Crystal record: TiVNb2S8 (P-3m1)

This crystal was derived from TiVSn2S8 (P-3m1; itself made from SnS2 by substitution) by replacing Sn by Nb.

The geometry is from r2SCAN+D3(BJ) (500 eV cutoff) under symmetry constraints. Single-point runs followed with the hybrid HSE06+D3(BJ). Values from rVV10 follow a separate relaxation.

Computing times, on virtual CPUs of a shared AMD EPYC server
Method | k-points | One run
r2SCAN+D3(BJ) | 10×10×1 | 78 s on 1 CPU
rVV10 | 10×10×1 | 53 s on 1 CPU
r2SCAN | 10×10×1 | 51 s on 1 CPU
HSE06+D3(BJ) | 10×10×1 | 2 min on 6 CPUs
PBEsol+DMFT (w2dynamics) | 12×12×2 | not given
One run is the wall time to compute the 12-atom cell from scratch, at fixed geometry with those k-points, plus any analysis of its bands, orbitals and charges, which differs between methods. DMFT's k-points and times are for primitive cells, which can have fewer atoms, and one run covers its bands and all the iterations of its loop.

r2SCAN+D3(BJ) tends to overstate a metal's moments. The formation energy's elemental references include the S8 molecule. HSE06+D3(BJ) tends to make a metal's bands too wide and its moments too large, so a GGA is often nearer to measurement. Bulk TiVNb2S8 was computed with parallel spins. At its relaxed geometry under rVV10, the lower of two antiparallel starts ends within 15 meV per magnetic atom, so the true order is left open.

Property | Method and value
Formation energy (eV/atom) | r2SCAN+D3(BJ) gives −1.296, rVV10 gives −1.174
Spin moment per atom (μB) | r2SCAN+D3(BJ) gives 0.09, HSE06+D3(BJ) gives 0.09, rVV10 gives 0.09
Volume per atom (Å³) | r2SCAN+D3(BJ) gives 18.76, rVV10 gives 19.34
Bulk modulus (GPa) | rVV10 gives 46

It has no band gap in r2SCAN+D3(BJ), and the states at the Fermi level are mainly Nb d, V d and S p. It has none in HSE06+D3(BJ) either. Dynamical mean-field theory (PBEsol+DMFT in w2dynamics; U = 3 eV and J = 0.48 eV on Nb d; U = 4.9 eV and J = 0.64 eV on V d; a static U of 3 eV on S p) describes the paramagnet at 600 K. Such results depend on U and J, and some true Mott insulators stay metals. The paramagnet is a metal whose quasiparticles are damped, so its mass enhancement is rough. It has a mass enhancement of 1.5 and unscreened d moments of up to 1.0 μB.

At 0 K, rVV10 finds it unstable, with imaginary vibration at the zone centre (down to 49i cm⁻¹).

The crystal is trigonal, P-3m1 (No. 164), with a = 3.355 Å, c = 23.091 Å. Its sites are S 2d (1/3, 2/3, 0.0597), 2d (2/3, 1/3, 0.1822), 2d (1/3, 2/3, 0.3148), 2d (2/3, 1/3, 0.4383); Ti 1b (0, 0, 1/2); V 1a (0, 0, 0); Nb 2c (0, 0, 0.2485).